Relaxed structures: HfSnPtS6

In a sheet of HfSnPtS6, one Pt atom in 4 was replaced by Al, Sb or Bi. All runs used one cell of 36 atoms, in which the atoms and the in-plane lattice relaxed.

A sheet of HfSnPtS6, relaxed in r2SCAN:
36
Lattice="12.4653 0 0 -6.2327 10.7953 0 0 0 15.8689" pbc="T T F"
S 4.09 0.11 6.523
S 10.323 0.11 6.523
S 1.166 1.8 6.523
S 7.399 1.8 6.523
S 4.093 3.488 6.523
S 10.325 3.488 6.523
S 0.974 5.507 6.523
S 7.207 5.507 6.523
S -1.95 7.198 6.523
S 4.282 7.198 6.523
S 0.976 8.885 6.523
S 7.209 8.885 6.523
Hf 0 0 7.934
Hf 6.233 0 7.934
Pt 3.116 1.799 7.934
Pt 9.349 1.799 7.934
Sn 0 3.598 7.934
Sn 6.233 3.598 7.934
Hf -3.116 5.398 7.934
Hf 3.116 5.398 7.934
Pt 0 7.197 7.934
Pt 6.233 7.197 7.934
Sn -3.116 8.996 7.934
Sn 3.116 8.996 7.934
S 2.142 0.11 9.346
S 8.375 0.11 9.346
S 5.067 1.8 9.346
S 11.299 1.8 9.346
S 2.14 3.488 9.346
S 8.373 3.488 9.346
S -0.974 5.507 9.346
S 5.259 5.507 9.346
S 1.95 7.198 9.346
S 8.183 7.198 9.346
S -0.976 8.885 9.346
S 5.256 8.885 9.346

A sheet of HfSnPtS6, relaxed in PBEsol:
36
Lattice="12.35 0 0 -6.175 10.6954 0 0 0 15.8689" pbc="T T F"
S 4.054 0.118 6.514
S 10.229 0.118 6.514
S 1.163 1.778 6.514
S 7.338 1.778 6.514
S 4.046 3.452 6.514
S 10.221 3.452 6.514
S 0.966 5.466 6.514
S 7.141 5.466 6.514
S -1.925 7.126 6.514
S 4.25 7.126 6.514
S 0.959 8.799 6.514
S 7.134 8.799 6.514
Hf 0 0 7.934
Hf 6.175 0 7.934
Pt 3.087 1.783 7.934
Pt 9.263 1.783 7.934
Sn 0 3.565 7.934
Sn 6.175 3.565 7.934
Hf -3.088 5.348 7.934
Hf 3.088 5.348 7.934
Pt 0 7.13 7.934
Pt 6.175 7.13 7.934
Sn -3.088 8.913 7.934
Sn 3.088 8.913 7.934
S 2.121 0.118 9.355
S 8.296 0.118 9.355
S 5.012 1.778 9.355
S 11.187 1.778 9.355
S 2.129 3.452 9.355
S 8.304 3.452 9.355
S -0.966 5.466 9.355
S 5.209 5.466 9.355
S 1.925 7.126 9.355
S 8.1 7.126 9.355
S -0.959 8.799 9.355
S 5.216 8.799 9.355

A sheet of HfSnPtS6, relaxed in HSE12:
36
Lattice="12.4207 0 0 -6.2103 10.7566 0 0 0 15.8689" pbc="T T F"
S 4.065 0.109 6.536
S 10.276 0.109 6.536
S 1.167 1.803 6.536
S 7.377 1.803 6.536
S 4.083 3.466 6.536
S 10.293 3.466 6.536
S 0.96 5.488 6.536
S 7.17 5.488 6.536
S -1.938 7.181 6.536
S 4.272 7.181 6.536
S 0.978 8.844 6.536
S 7.188 8.844 6.536
Hf 0 0 7.934
Hf 6.21 0 7.934
Pt 3.105 1.793 7.934
Pt 9.315 1.793 7.934
Sn 0 3.586 7.934
Sn 6.21 3.586 7.934
Hf -3.105 5.378 7.934
Hf 3.105 5.378 7.934
Pt 0 7.171 7.934
Pt 6.21 7.171 7.934
Sn -3.105 8.964 7.934
Sn 3.105 8.964 7.934
S 2.145 0.109 9.333
S 8.355 0.109 9.333
S 5.043 1.803 9.333
S 11.254 1.803 9.333
S 2.127 3.466 9.333
S 8.338 3.466 9.333
S -0.96 5.488 9.333
S 5.25 5.488 9.333
S 1.938 7.181 9.333
S 8.148 7.181 9.333
S -0.978 8.844 9.333
S 5.232 8.844 9.333

A sheet of HfSnPtS6, relaxed in HSE06:
36
Lattice="12.4379 0 0 -6.2189 10.7715 0 0 0 15.8689" pbc="T T F"
S 4.073 0.111 6.532
S 10.292 0.111 6.532
S 1.169 1.803 6.532
S 7.388 1.803 6.532
S 4.086 3.472 6.532
S 10.305 3.472 6.532
S 0.964 5.497 6.532
S 7.183 5.497 6.532
S -1.94 7.189 6.532
S 4.279 7.189 6.532
S 0.977 8.857 6.532
S 7.196 8.857 6.532
Hf 0 0 7.934
Hf 6.219 0 7.934
Pt 3.109 1.795 7.934
Pt 9.328 1.795 7.934
Sn 0 3.591 7.934
Sn 6.219 3.591 7.934
Hf -3.109 5.386 7.934
Hf 3.109 5.386 7.934
Pt 0 7.181 7.934
Pt 6.219 7.181 7.934
Sn -3.109 8.976 7.934
Sn 3.109 8.976 7.934
S 2.146 0.111 9.337
S 8.365 0.111 9.337
S 5.05 1.803 9.337
S 11.269 1.803 9.337
S 2.133 3.472 9.337
S 8.352 3.472 9.337
S -0.964 5.497 9.337
S 5.255 5.497 9.337
S 1.94 7.189 9.337
S 8.159 7.189 9.337
S -0.977 8.857 9.337
S 5.242 8.857 9.337

Al substituting for Pt in a sheet of HfSnPtS6, 1 in 4, relaxed in r2SCAN:
36
Lattice="12.4162 0 0 -6.2081 10.7527 0 0 0 15.8689" pbc="T T F"
S 4.104 0.099 6.487
S 10.279 0.116 6.525
S 1.138 1.772 6.487
S 7.372 1.798 6.515
S 4.07 3.505 6.487
S 10.3 3.487 6.516
S 0.965 5.485 6.515
S 7.182 5.466 6.516
S -1.961 7.176 6.516
S 4.273 7.17 6.525
S 0.968 8.844 6.525
S 7.183 8.846 6.515
Hf 0.029 0.017 7.934
Hf 6.179 0.017 7.934
Al 3.104 1.792 7.934
Pt 9.312 1.811 7.934
Sn 0.049 3.556 7.934
Sn 6.159 3.556 7.934
Hf 3.104 5.343 7.934
Hf -3.104 5.376 7.934
Pt -0.016 7.159 7.934
Pt 6.224 7.159 7.934
Sn -3.104 9.017 7.934
Sn 3.104 8.961 7.934
S 8.346 0.116 9.344
S 1.935 7.17 9.344
S 5.24 8.844 9.344
S 2.104 0.099 9.382
S 5.07 1.772 9.382
S 11.252 1.798 9.354
S 2.138 3.505 9.382
S 8.325 3.487 9.353
S -0.974 5.466 9.353
S 5.243 5.485 9.354
S 8.169 7.176 9.353
S -0.975 8.846 9.354

Al substituting for Pt in a sheet of HfSnPtS6, 1 in 4, relaxed in PBEsol:
36
Lattice="12.2913 0 0 -6.1456 10.6446 0 0 0 15.8689" pbc="T T F"
S 4.07 0.113 6.469
S 10.176 0.13 6.517
S 1.136 1.741 6.469
S 7.306 1.775 6.505
S 4.013 3.468 6.469
S 10.198 3.454 6.505
S 0.956 5.44 6.505
S 7.111 5.408 6.505
S -1.944 7.105 6.505
S 4.243 7.089 6.517
S 0.945 8.748 6.517
S 7.103 8.752 6.505
Hf 0.027 0.015 7.934
Hf 6.119 0.015 7.934
Al 3.073 1.774 7.934
Pt 9.218 1.803 7.934
Sn 0.059 3.514 7.934
Sn 6.087 3.514 7.934
Hf -3.073 5.322 7.934
Hf 3.073 5.291 7.934
Pt -0.025 7.082 7.934
Pt 6.171 7.082 7.934
Sn -3.073 8.938 7.934
Sn 3.073 8.87 7.934
S 2.076 0.113 9.4
S 8.261 0.13 9.352
S 5.01 1.741 9.4
S 11.131 1.775 9.364
S 2.133 3.468 9.4
S 8.239 3.454 9.364
S -0.965 5.408 9.364
S 5.19 5.44 9.364
S 1.903 7.089 9.352
S 8.09 7.105 9.364
S 5.201 8.748 9.352
S -0.957 8.752 9.364

Sb substituting for Pt in a sheet of HfSnPtS6, 1 in 4, spin-polarized, relaxed in r2SCAN:
36
Lattice="12.5584 0 0 -6.2792 10.8759 0 0 0 15.8689" pbc="T T F"
S 10.377 0.103 6.518
S 1.008 1.783 6.468
S 7.453 1.828 6.537
S 10.376 3.513 6.533
S 4.18 3.673 6.468
S 0.97 5.54 6.537
S 7.273 5.571 6.533
S -1.951 7.23 6.533
S 4.319 7.276 6.518
S 1.002 8.935 6.518
S 7.276 8.946 6.537
S -2.048 10.858 6.468
Sb 3.14 1.813 7.934
Pt 9.419 1.812 7.934
Sn -0.016 3.635 7.934
Sn 6.295 3.635 7.934
Hf -3.14 5.438 7.934
Hf 3.14 5.521 7.934
Pt 0 7.251 7.934
Pt 6.279 7.251 7.934
Sn -3.14 9.045 7.934
Sn 3.14 9.063 7.934
Hf 0.072 10.834 7.934
Hf 6.207 10.834 7.934
S 11.385 1.828 9.332
S 8.461 3.513 9.335
S 5.31 5.54 9.332
S -0.994 5.571 9.335
S 8.23 7.23 9.335
S -0.997 8.946 9.332
S 8.461 0.103 9.351
S 5.271 1.783 9.401
S 2.1 3.673 9.401
S 1.96 7.276 9.351
S 5.277 8.935 9.351
S -4.231 10.858 9.401

Sb substituting for Pt in a sheet of HfSnPtS6, 1 in 4, spin-polarized, relaxed in PBEsol:
36
Lattice="12.4435 0 0 -6.2218 10.7764 0 0 0 15.8689" pbc="T T F"
S 10.276 0.107 6.5
S 0.991 1.752 6.461
S 7.391 1.808 6.529
S 10.269 3.473 6.527
S 4.133 3.654 6.461
S 0.96 5.497 6.529
S 7.206 5.535 6.527
S -1.92 7.157 6.527
S 4.287 7.211 6.5
S 0.991 8.846 6.5
S 7.203 8.86 6.529
S -2.013 10.759 6.461
Sb 3.111 1.796 7.934
Pt 9.333 1.789 7.934
Sn -0.011 3.598 7.934
Sn 6.232 3.598 7.934
Hf -3.111 5.388 7.934
Hf 3.111 5.491 7.934
Pt 0.006 7.188 7.934
Pt 6.216 7.188 7.934
Sn -3.111 8.968 7.934
Sn 3.111 8.98 7.934
Hf 0.089 10.725 7.934
Hf 6.133 10.725 7.934
S 11.274 1.808 9.34
S 8.396 3.473 9.342
S -0.984 5.535 9.342
S 5.261 5.497 9.34
S 8.142 7.157 9.342
S -0.981 8.86 9.34
S 8.389 0.107 9.369
S 5.231 1.752 9.408
S 2.089 3.654 9.408
S 1.935 7.211 9.369
S 5.231 8.846 9.369
S -4.209 10.759 9.408

Sb substituting for Pt in a sheet of HfSnPtS6, 1 in 4, spin-polarized, relaxed in HSE12:
36
Lattice="12.5097 0 0 -6.2549 10.8337 0 0 0 15.8689" pbc="T T F"
S 10.327 0.104 6.531
S 1.01 1.787 6.479
S 7.429 1.83 6.549
S 10.342 3.491 6.545
S 4.17 3.649 6.479
S 0.955 5.519 6.549
S 7.234 5.548 6.545
S -1.94 7.211 6.545
S 4.309 7.255 6.531
S 1.001 8.891 6.531
S 7.253 8.902 6.549
S -2.053 10.815 6.479
Sb 3.127 1.806 7.934
Pt 9.382 1.806 7.934
Sn -0.018 3.622 7.934
Sn 6.273 3.622 7.934
Hf -3.127 5.417 7.934
Hf 3.127 5.494 7.934
Pt -0.001 7.222 7.934
Pt 6.255 7.222 7.934
Sn -3.127 9.007 7.934
Sn 3.127 9.028 7.934
Hf 0.067 10.795 7.934
Hf 6.188 10.795 7.934
S 8.438 0.104 9.338
S 11.335 1.83 9.32
S 8.422 3.491 9.324
S -0.979 5.548 9.324
S 5.3 5.519 9.32
S 8.194 7.211 9.324
S 1.946 7.255 9.338
S -0.998 8.902 9.32
S 5.254 8.891 9.338
S 5.245 1.787 9.39
S 2.085 3.649 9.39
S -4.202 10.815 9.39

Sb substituting for Pt in a sheet of HfSnPtS6, 1 in 4, spin-polarized, relaxed in HSE06:
36
Lattice="12.5282 0 0 -6.2641 10.8497 0 0 0 15.8689" pbc="T T F"
S 10.344 0.106 6.527
S 1.01 1.786 6.474
S 7.441 1.831 6.545
S 10.354 3.497 6.541
S 4.174 3.657 6.474
S 0.958 5.528 6.545
S 7.247 5.559 6.541
S -1.941 7.219 6.541
S 4.315 7.264 6.527
S 1.001 8.906 6.527
S 7.261 8.916 6.545
S -2.052 10.831 6.474
Sb 3.132 1.808 7.934
Pt 9.396 1.808 7.934
Sn -0.018 3.627 7.934
Sn 6.282 3.627 7.934
Hf -3.132 5.425 7.934
Hf 3.132 5.505 7.934
Pt 0 7.233 7.934
Pt 6.264 7.233 7.934
Sn -3.132 9.021 7.934
Sn 3.132 9.041 7.934
Hf 0.069 10.81 7.934
Hf 6.195 10.81 7.934
S 8.448 0.106 9.342
S 11.352 1.831 9.324
S 8.438 3.497 9.328
S 5.306 5.528 9.324
S -0.983 5.559 9.328
S 8.205 7.219 9.328
S 1.949 7.264 9.342
S -0.997 8.916 9.324
S 5.263 8.906 9.342
S 5.254 1.786 9.395
S 2.09 3.657 9.395
S -4.212 10.831 9.395

Bi substituting for Pt in a sheet of HfSnPtS6, 1 in 4, spin-polarized, relaxed in r2SCAN:
36
Lattice="12.6017 0 0 -6.3009 10.9134 0 0 0 15.8689" pbc="T T F"
S 0.914 1.794 6.436
S 4.248 3.768 6.436
S -2.011 10.808 6.436
S 10.4 0.093 6.521
S 7.48 1.834 6.539
S 10.391 3.523 6.537
S 0.973 5.561 6.539
S 7.307 5.61 6.537
S -1.946 7.237 6.537
S 4.332 7.317 6.521
S 1.021 8.96 6.521
S 7.299 8.975 6.539
Bi 3.15 1.819 7.934
Pt 9.451 1.812 7.934
Sn -0.036 3.658 7.934
Sn 6.337 3.658 7.934
Hf -3.15 5.457 7.934
Hf 3.15 5.548 7.934
Pt 0.006 7.279 7.934
Pt 6.294 7.279 7.934
Sn -3.15 9.053 7.934
Sn 3.15 9.095 7.934
Hf 0.079 10.868 7.934
Hf 6.222 10.868 7.934
S 8.502 0.093 9.347
S 11.422 1.834 9.33
S 8.511 3.523 9.331
S -1.006 5.61 9.331
S 5.328 5.561 9.33
S 8.247 7.237 9.331
S 1.969 7.317 9.347
S -0.998 8.975 9.33
S 5.28 8.96 9.347
S 5.387 1.794 9.433
S 2.053 3.768 9.433
S -4.29 10.808 9.433

Bi substituting for Pt in a sheet of HfSnPtS6, 1 in 4, spin-polarized, relaxed in PBEsol:
36
Lattice="12.4849 0 0 -6.2424 10.8122 0 0 0 15.8689" pbc="T T F"
S 0.895 1.765 6.432
S 4.202 3.749 6.432
S -1.976 10.705 6.432
S 10.298 0.094 6.501
S 7.417 1.813 6.53
S 10.277 3.48 6.532
S 0.964 5.517 6.53
S 7.239 5.578 6.532
S -1.91 7.16 6.532
S 4.296 7.253 6.501
S 1.012 8.872 6.501
S 7.225 8.889 6.53
Bi 3.121 1.802 7.934
Pt 9.364 1.784 7.934
Sn -0.033 3.623 7.934
Sn 6.276 3.623 7.934
Hf -3.121 5.406 7.934
Hf 3.121 5.52 7.934
Pt 0.016 7.217 7.934
Pt 6.227 7.217 7.934
Sn -3.121 8.972 7.934
Sn 3.121 9.01 7.934
Hf 0.098 10.755 7.934
Hf 6.144 10.755 7.934
S 11.31 1.813 9.339
S 8.45 3.48 9.337
S 5.279 5.517 9.339
S -0.996 5.578 9.337
S 8.152 7.16 9.337
S -0.983 8.889 9.339
S 8.429 0.094 9.368
S 5.347 1.765 9.437
S 2.041 3.749 9.437
S 1.947 7.253 9.368
S 5.23 8.872 9.368
S -4.267 10.705 9.437

Bi substituting for Pt in a sheet of HfSnPtS6, 1 in 4, spin-polarized, relaxed in HSE12:
36
Lattice="12.554 0 0 -6.277 10.8721 0 0 0 15.8689" pbc="T T F"
S 0.918 1.8 6.449
S 4.238 3.741 6.449
S -2.018 10.767 6.449
S 10.352 0.094 6.535
S 10.359 3.502 6.549
S 7.269 5.586 6.549
S -1.935 7.22 6.549
S 4.321 7.296 6.535
S 1.019 8.918 6.535
S 7.458 1.836 6.551
S 0.958 5.541 6.551
S 7.277 8.932 6.551
Bi 3.138 1.812 7.934
Pt 9.416 1.806 7.934
Sn -0.037 3.646 7.934
Sn 6.314 3.646 7.934
Hf -3.138 5.436 7.934
Hf 3.139 5.523 7.934
Pt 0.005 7.251 7.934
Pt 6.272 7.251 7.934
Sn -3.138 9.017 7.934
Sn 3.139 9.06 7.934
Hf 0.075 10.829 7.934
Hf 6.202 10.829 7.934
S 8.479 0.094 9.334
S 11.373 1.836 9.318
S 8.472 3.502 9.32
S 5.319 5.541 9.318
S -0.992 5.586 9.32
S 8.212 7.22 9.32
S 1.956 7.296 9.334
S -1 8.932 9.318
S 5.258 8.918 9.334
S 5.359 1.8 9.42
S 2.039 3.741 9.42
S -4.259 10.767 9.42

Bi substituting for Pt in a sheet of HfSnPtS6, 1 in 4, spin-polarized, relaxed in HSE06:
36
Lattice="12.5722 0 0 -6.2861 10.8878 0 0 0 15.8689" pbc="T T F"
S 0.917 1.799 6.444
S 4.242 3.75 6.444
S -2.016 10.783 6.444
S 10.369 0.096 6.53
S 7.469 1.836 6.547
S 10.37 3.507 6.545
S 0.962 5.55 6.547
S 7.281 5.597 6.545
S -1.936 7.227 6.545
S 4.328 7.304 6.53
S 1.019 8.932 6.53
S 7.285 8.945 6.547
Bi 3.143 1.815 7.934
Pt 9.429 1.808 7.934
Sn -0.037 3.651 7.934
Sn 6.323 3.651 7.934
Hf -3.143 5.444 7.934
Hf 3.143 5.533 7.934
Pt 0.006 7.262 7.934
Pt 6.28 7.262 7.934
Sn -3.143 9.03 7.934
Sn 3.143 9.073 7.934
Hf 0.077 10.843 7.934
Hf 6.209 10.843 7.934
S 8.49 0.096 9.338
S 11.389 1.836 9.322
S 8.488 3.507 9.323
S -0.995 5.597 9.323
S 5.325 5.55 9.322
S 8.222 7.227 9.323
S 1.959 7.304 9.338
S -0.999 8.945 9.322
S 5.267 8.932 9.338
S 5.369 1.799 9.425
S 2.044 3.75 9.425
S -4.27 10.783 9.425
